Computed properties of MnNiAs (F-43m)

The starting structure is that of NiMnSb (F-43m), with Sb replaced by As.

Method
PBE: plane-wave DFT (Quantum ESPRESSO), gave the structure
SevenNet-0: machine-learned potential, relaxed for itself

Computing times, on virtual CPUs of a shared server
Method | k-points | One run
PBE (Quantum ESPRESSO) | 12×12×12 | 2.2 min on 2 CPUs
r2SCAN (VASP) | 12×12×12 | not given
SevenNet-0 | n/a | under 1 s on 1 CPU
One run is the wall time to compute the 3-atom cell from scratch, at fixed geometry with those k-points, plus any analysis of its bands, orbitals and charges, which differs between methods.

The density of states is a broadened average over interpolated bands, and can be 20% or more from the value at the Fermi level itself. The formation energy's elemental references include antiferromagnetic fcc Mn. The Fermi velocity is from interpolated bands, which at times puts it 10 to 20% too low. Bulk MnNiAs was computed with parallel spins. At its relaxed geometry under PBE, the lower of two antiparallel starts ends about 205 meV per magnetic atom higher, and no other order was tried.

Structure
Cubic, F-43m (No. 216), with a = 5.642 Å
Mn 4c (1/4, 1/4, 1/4)
Ni 4a (0, 0, 0)
As 4d (1/4, 1/4, 3/4)

Properties
Property | PBE | SevenNet-0
Formation energy (eV/atom) | −0.231 | −0.219
Spin moment per atom (μB) | 1.33 | n/a
Volume per atom (Å³) | 14.97 | 14.47
Bulk modulus (GPa) | n/a | 89
Density of states at E_F (states/eV per atom) | 0.28 | n/a
Mean Fermi velocity (10⁵ m/s) | 6.4 | n/a

It has no band gap in PBE.

Stability
At 0 K, SevenNet-0 finds no imaginary vibration in a supercell of 24 atoms.